Relaxed structures: LaY5As6

Biaxial strain was applied to LaY5As6 in the (010) plane. Positive strain is tensile. Indices refer to the conventional cell of the ordered crystal (C2/m). On the cubic axes of the simpler crystal in which Y and La aren't told apart, (010) is of the type {110}. The atoms and the rest of the lattice relaxed, so that the only stress is the imposed one.

LaY5As6 (C2/m), -2% biaxial strain in the (010) plane, relaxed in r2SCAN (VASP):
{"group": "C2/m", "cell": {"a": 7.07, "b": 12.652, "c": 7.071, "beta": 109.5}, "sites": [["As", "4i", 0.2437, 0.5, 0.2539], ["As", "8j", 0.2448, 0.3297, 0.7453], ["La", "2a", 0, 0, 0], ["Y", "2d", 0, 0.5, 0.5], ["Y", "4g", 0, 0.3325, 0], ["Y", "4h", 0, 0.1653, 0.5]]}

LaY5As6 (C2/m), -2% biaxial strain in the (010) plane, relaxed in PBEsol (VASP):
{"group": "C2/m", "cell": {"a": 6.978, "b": 12.506, "c": 6.977, "beta": 109.52}, "sites": [["As", "4i", 0.2434, 0.5, 0.2533], ["As", "8j", 0.2446, 0.3298, 0.7449], ["La", "2a", 0, 0, 0], ["Y", "2d", 0, 0.5, 0.5], ["Y", "4g", 0, 0.3323, 0], ["Y", "4h", 0, 0.1647, 0.5]]}

LaY5As6 (C2/m), -1% biaxial strain in the (010) plane, relaxed in r2SCAN (VASP):
{"group": "C2/m", "cell": {"a": 7.143, "b": 12.573, "c": 7.143, "beta": 109.5}, "sites": [["As", "4i", 0.2438, 0.5, 0.2539], ["As", "8j", 0.2448, 0.3297, 0.7453], ["La", "2a", 0, 0, 0], ["Y", "2d", 0, 0.5, 0.5], ["Y", "4g", 0, 0.3327, 0], ["Y", "4h", 0, 0.1653, 0.5]]}

LaY5As6 (C2/m), -1% biaxial strain in the (010) plane, relaxed in PBEsol (VASP):
{"group": "C2/m", "cell": {"a": 7.049, "b": 12.421, "c": 7.049, "beta": 109.52}, "sites": [["As", "4i", 0.2436, 0.5, 0.2534], ["As", "8j", 0.2446, 0.3298, 0.7449], ["La", "2a", 0, 0, 0], ["Y", "2d", 0, 0.5, 0.5], ["Y", "4g", 0, 0.3325, 0], ["Y", "4h", 0, 0.1648, 0.5]]}

LaY5As6 (C2/m), +1% biaxial strain in the (010) plane, relaxed in r2SCAN (VASP):
{"group": "C2/m", "cell": {"a": 7.287, "b": 12.422, "c": 7.287, "beta": 109.5}, "sites": [["As", "4i", 0.2441, 0.5, 0.2539], ["As", "8j", 0.2447, 0.3297, 0.7454], ["La", "2a", 0, 0, 0], ["Y", "2d", 0, 0.5, 0.5], ["Y", "4g", 0, 0.3331, 0], ["Y", "4h", 0, 0.1654, 0.5]]}

LaY5As6 (C2/m), +1% biaxial strain in the (010) plane, relaxed in PBEsol (VASP):
{"group": "C2/m", "cell": {"a": 7.191, "b": 12.254, "c": 7.191, "beta": 109.52}, "sites": [["As", "4i", 0.244, 0.5, 0.2535], ["As", "8j", 0.2447, 0.3297, 0.7451], ["La", "2a", 0, 0, 0], ["Y", "2d", 0, 0.5, 0.5], ["Y", "4g", 0, 0.333, 0], ["Y", "4h", 0, 0.1649, 0.5]]}

LaY5As6 (C2/m), +2% biaxial strain in the (010) plane, relaxed in r2SCAN (VASP):
{"group": "C2/m", "cell": {"a": 7.359, "b": 12.352, "c": 7.359, "beta": 109.5}, "sites": [["As", "4i", 0.2442, 0.5, 0.2539], ["As", "8j", 0.2446, 0.3297, 0.7454], ["La", "2a", 0, 0, 0], ["Y", "2d", 0, 0.5, 0.5], ["Y", "4g", 0, 0.3333, 0], ["Y", "4h", 0, 0.1655, 0.5]]}

LaY5As6 (C2/m), +2% biaxial strain in the (010) plane, relaxed in PBEsol (VASP):
{"group": "C2/m", "cell": {"a": 7.262, "b": 12.173, "c": 7.262, "beta": 109.52}, "sites": [["As", "4i", 0.2442, 0.5, 0.2535], ["As", "8j", 0.2446, 0.3297, 0.7452], ["La", "2a", 0, 0, 0], ["Y", "2d", 0, 0.5, 0.5], ["Y", "4g", 0, 0.3332, 0], ["Y", "4h", 0, 0.1649, 0.5]]}

LaY5As6 (C2/m), +2% biaxial strain in the (010) plane, other dimensions held, relaxed in r2SCAN (VASP):
{"group": "C2/m", "cell": {"a": 7.359, "b": 12.496, "c": 7.359, "beta": 109.5}, "sites": [["As", "4i", 0.2442, 0.5, 0.254], ["As", "8j", 0.2447, 0.3297, 0.7455], ["La", "2a", 0, 0, 0], ["Y", "2d", 0, 0.5, 0.5], ["Y", "4g", 0, 0.3332, 0], ["Y", "4h", 0, 0.1657, 0.5]]}

LaY5As6 (C2/m), +2% biaxial strain in the (010) plane, other dimensions held, relaxed in PBEsol (VASP):
{"group": "C2/m", "cell": {"a": 7.262, "b": 12.337, "c": 7.262, "beta": 109.52}, "sites": [["As", "4i", 0.2442, 0.5, 0.2536], ["As", "8j", 0.2447, 0.3298, 0.7453], ["La", "2a", 0, 0, 0], ["Y", "2d", 0, 0.5, 0.5], ["Y", "4g", 0, 0.3331, 0], ["Y", "4h", 0, 0.1651, 0.5]]}
